Cu4BiAsP2S4 (Pm)

This crystal was derived from Cu4BiAs3S4 (Pm; itself made from CuAsS by substitution) by replacing 66.7% of the As by P in an ordered pattern.

How was it computed?
We optimised the atoms and lattice with plane-wave PBEsol in VASP, keeping the symmetry. For comparison we relaxed it with the machine-learned potential PET-MAD-S 1.6.

Computing times, on virtual CPUs of a shared server
Method | k-points | One run
PBEsol (VASP) | 6×8×3 | 2.4 min on 6 CPUs
PET-MAD-S 1.6 | n/a | under 1 s on 1 CPU
One run is the wall time to compute the 12-atom cell from scratch, at fixed geometry with those k-points, plus any analysis of its bands, orbitals and charges, which differs between methods.

The density of states is a broadened average over interpolated bands, and can be 20% or more from the value at the Fermi level itself. The formation energy's elemental references include orthorhombic P and the S8 molecule.

What does the calculation predict?
Property | PBEsol | PET-MAD-S 1.6
Formation energy (eV/atom) | −0.174 | −0.245
Volume per atom (Å³) | 19.10 | 19.54
Bulk modulus (GPa) | n/a | 70
Density of states within 0.4 eV of E_F (states/eV per atom) | 0.12 | n/a

It has no band gap in PBEsol, and the states at the Fermi level are mainly Cu d and S p.

What is known of its stability?
At 0 K, PET-MAD-S 1.6 finds no imaginary vibration in a supercell of 48 atoms. Its PBEsol energy of mixing from Cu4BiAs3S4 and Cu4BiP3S4 in the Pm structure is +4 meV/atom.

Where are the atoms?
data_Cu4BiAsP2S4
_symmetry_space_group_name_H-M 'Pm'
_symmetry_Int_Tables_number 6
_cell_length_a 5.333
_cell_length_b 3.804
_cell_length_c 11.3
_cell_angle_alpha 90
_cell_angle_beta 90.09
_cell_angle_gamma 90
loop_
_atom_site_label
_atom_site_fract_x
_atom_site_fract_y
_atom_site_fract_z
S1 0.8323 0 0.1643
S2 0.6641 0 0.6892
S3 0.1756 0.5 0.8441
S4 0.3233 0.5 0.3334
Cu1 0.4274 0.5 0.6774
Cu2 0.9484 0 0.8356
Cu3 0.522 0 0.2954
Cu4 0.0809 0.5 0.164
As1 0.6356 0 0.9853
P1 0.186 0.5 0.5159
P2 0.3546 0.5 0.0137
Bi1 0.8498 0 0.482